Tl2AgRhCl6 (Fm-3m)

This crystal was derived from Rb2AgRhCl6 (Fm-3m) by replacing Rb by Tl.

VASP relaxed the cell in HSE06, with PBE PAW potentials (Cl, Rh_pv, Ag, Tl_d), a 450 eV cutoff, Gaussian smearing of 0.02 eV, 25% exact exchange screened at 0.2 1/Å, and energies, forces and stresses corrected to twice the k-points along each axis by r2SCAN's change. A copy was also relaxed with r2SCAN (VASP) and the machine-learned potential PET-OMAD-S.

Computing times, on virtual CPUs of a shared Intel Xeon server
Method | k-points | One run
HSE06 (VASP) | 3×3×3 | 7.9 min on 16 CPUs
r2SCAN (VASP) | 5×5×5 | 3.5 min on 1 CPU
SCAN (VASP) | 5×5×5 | 6.1 min on 1 CPU
OFR2 (VASP) | 5×5×5 | 1.9 min on 1 CPU
ωB97X (VASP) | 3×3×3 | 5.2 min on 16 CPUs
PET-OMAD-S | n/a | under 1 s on 1 CPU
One run is the wall time to compute the 10-atom cell from scratch, at fixed geometry with those k-points, plus any analysis of its bands, orbitals and charges, which differs between methods. Semilocal runs correct the energies, forces and stresses of HSE06 (VASP) for a coarse k-mesh, and a single run's time leaves them out.

A machine-learned potential finds that this structure, once disturbed, distorts and gains at least 13 meV per atom. Spin-orbit coupling is left out of the properties listed below, though the crystal holds Tl. The HSE06 k-mesh is coarse, which can put its gap about 0.05 eV off.

Method | Band gap (eV) | Formation energy (eV/atom) | Volume per atom (Å³) | Bulk modulus (GPa)
HSE06 | 2.18 | −0.884 | 25.54 | n/a
r2SCAN | 1.01 | −0.955 | 24.81 | n/a
PET-OMAD-S | n/a | −0.745 | 23.92 | 41

ωB97X typically makes a semiconductor's gap 4.2 eV too wide. The hybrid ωB97X in the program VASP disagrees on the band gap, giving 7.28 eV. Local-orbital LDA in the program SIESTA disagrees on the band gap, giving 0.38 eV. PBEsol+DMFT in the program w2dynamics has no result, as its self-consistent loop didn't settle.

At 0 K, PET-OMAD-S finds it unstable, with imaginary vibration at the zone centre (down to 64i cm⁻¹).

The crystal is cubic (Fm-3m). Its primitive cell in fractional coordinates:
a, b, c = 7.121, 7.121, 7.121 Å; α, β, γ = 60°, 60°, 60°
Cl 0.7328 0.2672 0.2672
Cl 0.2672 0.7328 0.7328
Cl 0.2672 0.7328 0.2672
Cl 0.7328 0.2672 0.7328
Cl 0.2672 0.2672 0.7328
Cl 0.7328 0.7328 0.2672
Tl 0.25 0.25 0.25
Tl 0.75 0.75 0.75
Rh 0.5 0.5 0.5
Ag 0 0 0